Relaxed structures: ScFe5

Hydrostatic pressure was applied to ScFe5. The atoms and the lattice relaxed at each pressure.

ScFe5 (P6/mmm), at 2 GPa, spin-polarized, relaxed in PBE (VASP):
{"group": "P6/mmm", "cell": {"a": 4.805, "c": 3.933}, "sites": [["Fe", "2c", "1/3", "2/3", 0], ["Fe", "3g", 0, 0.5, 0.5], ["Sc", "1a", 0, 0, 0]]}

ScFe5 (P6/mmm), at 4 GPa, spin-polarized, relaxed in PBE (VASP):
{"group": "P6/mmm", "cell": {"a": 4.781, "c": 3.92}, "sites": [["Fe", "2c", "1/3", "2/3", 0], ["Fe", "3g", 0, 0.5, 0.5], ["Sc", "1a", 0, 0, 0]]}

ScFe5 (P6/mmm), at 6 GPa, spin-polarized, relaxed in PBE (VASP):
{"group": "P6/mmm", "cell": {"a": 4.759, "c": 3.909}, "sites": [["Fe", "2c", "1/3", "2/3", 0], ["Fe", "3g", 0, 0.5, 0.5], ["Sc", "1a", 0, 0, 0]]}

ScFe5 (P6/mmm), at 6 GPa, spin-polarized, relaxed in r2SCAN (VASP) (doubtful):
{"group": "P6/mmm", "cell": {"a": 4.851, "c": 3.935}, "sites": [["Fe", "2c", "1/3", "2/3", 0], ["Fe", "3g", 0, 0.5, 0.5], ["Sc", "1a", 0, 0, 0]]}
